ScInS2 (R-3m)

The starting structure is a calculated one from the Alexandria database (agm003616043).

The geometry is from r2SCAN (VASP, 450 eV cutoff) under symmetry constraints. Single-point runs followed with PBEsol+SOC (GPAW). Values from the hybrid HSE06 (VASP) and PBEsol (Quantum ESPRESSO) follow a separate relaxation.

Computing times, on virtual CPUs of a shared Intel Xeon server
Method | k-points | One run
r2SCAN (VASP) | 8×8×8 | not given
PBEsol (Quantum ESPRESSO) | 8×8×8 | not given
PBEsol+SOC (GPAW) | 8×8×8 | 6.7 min on 2 CPUs
rSCAN (GPAW) | 8×8×8 | 7.9 min on 2 CPUs
MS-PBEl (VASP) | 8×8×8 | not given
r2SCAN0 (VASP) | 4×4×4 | not given
HSE06 (VASP) | 4×4×4 | not given
One run is the wall time to compute the 4-atom cell from scratch, at fixed geometry with those k-points, plus any analysis of its bands, orbitals and charges, which differs between methods. Semilocal runs correct the energies, forces and stresses of r2SCAN0 (VASP) and HSE06 (VASP) for a coarse k-mesh, and a single run's time leaves them out.

The formation energy's elemental references include the S8 molecule. The HSE06 k-mesh is coarse, which can put its gap about 0.05 eV off.

Trigonal, R-3m (No. 166, hexagonal axes), with a = 3.758 Å, c = 22.297 Å
S 6c (0, 0, 0.2690)
Sc 3a (0, 0, 0)
In 3b (0, 0, 1/2)

Sc has 6 S at 2.60 Å; In has 6 S at 3.15 Å.

At 0 K, r2SCAN finds no imaginary vibration at the zone centre, though the machine-learned potential PET-MAD-S 1.6+D3(BJ) finds it unstable, with imaginary vibration in a supercell of 16 atoms (down to 28i cm⁻¹).

Property | r2SCAN | HSE06 | PBEsol | PBEsol+SOC
Band gap (eV) | 0.63 | 0.83 | 0.22 | 0.31
Formation energy (eV/atom) | −1.510 | −1.441 | −1.354 | n/a
Volume per atom (Å³) | 22.72 | 22.77 | 21.54 | n/a
Bulk modulus (GPa) | n/a | 52 | 55 | n/a
Harmonic-mean electron mass (m_e) | 0.869 | 0.670 | n/a | n/a
Harmonic-mean hole mass (m_e) | 0.29 | 0.29 | n/a | n/a
Shear modulus (GPa) | n/a | 29 | 32 | n/a

In r2SCAN the gap is indirect; the valence edge is mainly S p and In s; the conduction edge is mainly In p and S p. r2SCAN0 typically makes a semiconductor's gap 0.7 eV too wide. The hybrid r2SCAN0 in the program VASP disagrees on the band gap, giving 1.59 eV.